Relaxed structures: Co2B

In Co2B, one Co atom in 16 was replaced by Be or Sc. All runs used one cell of 24 atoms, in which the atoms and the lattice relaxed.

Be substituting for Co in Co2B (I4/mcm), 1 in 16, spin-polarized, relaxed in r2SCAN:
{"group": "Imm2", "cell": {"a": 7.0, "b": 8.373, "c": 6.936}, "sites": [["B", "8e", 0.2477, 0.3742, 0.2501], ["B", "8e", 0.2492, 0.1222, 0.2487], ["Be", "2a", 0, 0, 0.836], ["Co", "2a", 0, 0, 0.1627], ["Co", "2b", 0, 0.5, 0.1681], ["Co", "2b", 0, 0.5, 0.8323], ["Co", "4c", 0.165, 0.5, 0.4978], ["Co", "4c", 0.1681, 0, 0.5046], ["Co", "4d", 0, 0.2439, 0.6712], ["Co", "4d", 0, 0.2477, 0.3321], ["Co", "8e", 0.1664, 0.2482, 0.9985]]}

Be substituting for Co in Co2B (I4/mcm), 1 in 16, spin-polarized, relaxed in PBEsol:
{"group": "Imm2", "cell": {"a": 6.98, "b": 8.263, "c": 6.878}, "sites": [["B", "8e", 0.2461, 0.3718, 0.2491], ["B", "8e", 0.2496, 0.1234, 0.2489], ["Be", "2a", 0, 0, 0.8381], ["Co", "2a", 0, 0, 0.1604], ["Co", "2b", 0, 0.5, 0.1667], ["Co", "2b", 0, 0.5, 0.83], ["Co", "4c", 0.1645, 0, 0.5053], ["Co", "4c", 0.167, 0.5, 0.4952], ["Co", "4d", 0, 0.2407, 0.672], ["Co", "4d", 0, 0.2483, 0.3353], ["Co", "8e", 0.1649, 0.249, 0.9992]]}

Sc substituting for Co in Co2B (I4/mcm), 1 in 16, spin-polarized, relaxed in r2SCAN:
{"group": "Imm2", "cell": {"a": 7.178, "b": 8.532, "c": 6.991}, "sites": [["B", "8e", 0.2353, 0.3527, 0.2459], ["B", "8e", 0.249, 0.3772, 0.7472], ["Co", "2a", 0, 0, 0.1875], ["Co", "2b", 0, 0.5, 0.1711], ["Co", "2b", 0, 0.5, 0.8328], ["Co", "4c", 0.1642, 0.5, 0.4984], ["Co", "4c", 0.174, 0, 0.5083], ["Co", "4d", 0, 0.2465, 0.3322], ["Co", "4d", 0, 0.2549, 0.6657], ["Co", "8e", 0.1643, 0.2504, 0.9956], ["Sc", "2a", 0, 0, 0.8445]]}

Sc substituting for Co in Co2B (I4/mcm), 1 in 16, spin-polarized, relaxed in PBEsol:
{"group": "Imm2", "cell": {"a": 7.074, "b": 8.481, "c": 6.961}, "sites": [["B", "8e", 0.2352, 0.352, 0.2454], ["B", "8e", 0.2499, 0.1269, 0.2468], ["Co", "2a", 0, 0, 0.1869], ["Co", "2b", 0, 0.5, 0.1714], ["Co", "2b", 0, 0.5, 0.832], ["Co", "4c", 0.1665, 0.5, 0.4975], ["Co", "4c", 0.1727, 0, 0.509], ["Co", "4d", 0, 0.2473, 0.3368], ["Co", "4d", 0, 0.2524, 0.6638], ["Co", "8e", 0.1661, 0.2521, 0.9952], ["Sc", "2a", 0, 0, 0.846]]}
